IrNi3SiGe3 (Pm)

This crystal was built from CoNi3SiGe3 (Pm; itself made from NiGe by substitution) by replacing Co by Ir.

How was it computed?
The geometry is from r2SCAN (our DFT code, 500 eV cutoff) under symmetry constraints. Values from PBEsol (our DFT code) and the machine-learned potential MACE-MPA-0 follow a separate relaxation.

Computing times, on virtual CPUs of a shared Intel Xeon (Granite Rapids) server
Method | k-points | One run
r2SCAN (our DFT code) | 7×10×6 | 2.3 min on 4 CPUs
r2SCAN (VASP) | 7×10×6 | not given
PBEsol (our DFT code) | 7×10×6 | 4.1 min on 2 CPUs
r2SCAN (our DFT code, second run) | 7×10×6 | 2.2 min on 2 CPUs
MACE-MPA-0 | n/a | under 1 s on 1 CPU
One run is the wall time to compute the 8-atom cell from scratch, at fixed geometry with those k-points, plus any analysis of its bands, orbitals and charges, which differs between methods.

The properties listed below are for a state with no moment on Ni. The density of states is a broadened average over interpolated bands, and can be 20% or more from the value at the Fermi level itself.

Where are the atoms?
The crystal is monoclinic, Pm (No. 6), with a = 5.296 Å, b = 3.452 Å, c = 5.951 Å, β = 90.4°. Its sites are Si 1b (0.313, 1/2, 0.922); Ir 1a (0.013, 0, 0.813); Ni 1a (0.503, 0, 0.703), 1b (0.490, 1/2, 0.296), 1b (0.002, 1/2, 0.192); Ge 1a (0.683, 0, 0.089), 1a (0.192, 0, 0.414), 1b (0.804, 1/2, 0.571).

What does the calculation predict?
Formation energy (eV/atom): r2SCAN gives −0.353, PBEsol gives −0.433, MACE-MPA-0 gives −0.372
Volume per atom (Å³): r2SCAN gives 13.60, PBEsol gives 13.43, MACE-MPA-0 gives 13.92
Bulk modulus (GPa): MACE-MPA-0 gives 141
Density of states at E_F (states/eV per atom): r2SCAN gives 0.28, PBEsol gives 0.30

It has no band gap in r2SCAN.

What is known of its stability?
At 0 K, MACE-MPA-0 finds a vibration that is very soft or unstable.